Relaxed structures: B6P5Sb

In B6P5Sb, every P atom was replaced by N or As. Each began in the structure of B6P5Sb, and the atoms and the lattice relaxed within its symmetry.

B6N5Sb (Cm), unstable to distortion according to a learned potential, relaxed in PBEsol (VASP):
{"group": "Cm", "cell": {"a": 19.811, "b": 2.566, "c": 4.31, "beta": 101.35}, "sites": [["B", "2a", 0.0527, 0.5, 0.5611], ["B", "2a", 0.0608, 0, 0.083], ["B", "2a", 0.1639, 0, 0.5115], ["B", "2a", 0.1647, 0.5, 0.0095], ["B", "2a", 0.2699, 0.5, 0.4489], ["B", "2a", 0.2735, 0, 0.9301], ["N", "2a", 0.0751, 0.5, 0.9257], ["N", "2a", 0.0819, 0, 0.4324], ["N", "2a", 0.188, 0, 0.8699], ["N", "2a", 0.189, 0.5, 0.3652], ["N", "2a", 0.2953, 0.5, 0.794], ["Sb", "2a", 0.4351, 0, 0.3187]]}

B6As5Sb (Cm), held on the lattice of B6P5Sb, relaxed in PBEsol (VASP):
{"group": "Cm", "cell": {"a": 17.065, "b": 3.279, "c": 5.695, "beta": 109.4}, "sites": [["As", "2a", 0.1255, 0, 0.1252], ["As", "2a", 0.2932, 0.5, 0.4564], ["As", "2a", 0.2933, 0, 0.9628], ["As", "2a", 0.4564, 0, 0.7926], ["As", "2a", 0.4565, 0.5, 0.2869], ["B", "2a", 0.0003, 0, 0.9995], ["B", "2a", 0.1697, 0.5, 0.3198], ["B", "2a", 0.1721, 0, 0.8568], ["B", "2a", 0.332, 0, 0.6672], ["B", "2a", 0.3343, 0.5, 0.1651], ["B", "2a", 0.492, 0, 0.493], ["Sb", "2a", 0.1247, 0.5, 0.6248]]}
